Ga3TeSe2 (Cm)

The starting structure is that of GaSe (R3m), with 1/3 of the Se replaced by Te in one ordered arrangement.

The geometry is from PBE+D3(BJ) (VASP, 450 eV cutoff) under symmetry constraints. Values from the machine-learned potential MACE-MPA-0+D3(BJ) follow a separate relaxation.

Computing times, on virtual CPUs of a shared server
Method | k-points | One run
PBE+D3(BJ) (VASP) | 7×7×7 | 3.9 min on 12 CPUs
MACE-MPA-0+D3(BJ) | n/a | under 1 s on 1 CPU
One run is the wall time to compute the 12-atom cell from scratch, at fixed geometry with those k-points, plus any analysis of its bands, orbitals and charges, which differs between methods.

Spin-orbit coupling is left out of the properties listed below, though the crystal holds Te.

Band gap (eV): PBE+D3(BJ) gives 0.56
Formation energy (eV/atom): PBE+D3(BJ) gives −0.461, MACE-MPA-0+D3(BJ) gives −0.504
Volume per atom (Å³): PBE+D3(BJ) gives 26.33, MACE-MPA-0+D3(BJ) gives 26.04
Bulk modulus (GPa): MACE-MPA-0+D3(BJ) gives 34
Harmonic-mean electron mass (m_e): PBE+D3(BJ) gives 0.097

In PBE+D3(BJ) the gap is direct; the valence edge is mainly Se p, Te p and Ga p.

At 0 K, MACE-MPA-0+D3(BJ) finds no imaginary vibration in a supercell of 24 atoms.

data_Ga3TeSe2
_symmetry_space_group_name_H-M 'Cm'
_symmetry_Int_Tables_number 8
_cell_length_a 16.285
_cell_length_b 3.888
_cell_length_c 12.211
_cell_angle_alpha 90
_cell_angle_beta 125.18
_cell_angle_gamma 90
loop_
_atom_site_label
_atom_site_fract_x
_atom_site_fract_y
_atom_site_fract_z
Ga1 0.0659 0 0.9805
Ga2 0.2586 0 0.6717
Ga3 0.3986 0 0.6504
Ga4 0.6021 0 0.3508
Ga5 0.7427 0 0.3293
Ga6 0.9341 0 0.0178
Se1 0.0161 0 0.746
Se2 0.361 0 0.4232
Se3 0.0847 0 0.4646
Se4 0.4291 0 0.143
Te1 0.7425 0 0.8052
Te2 0.7007 0 0.0834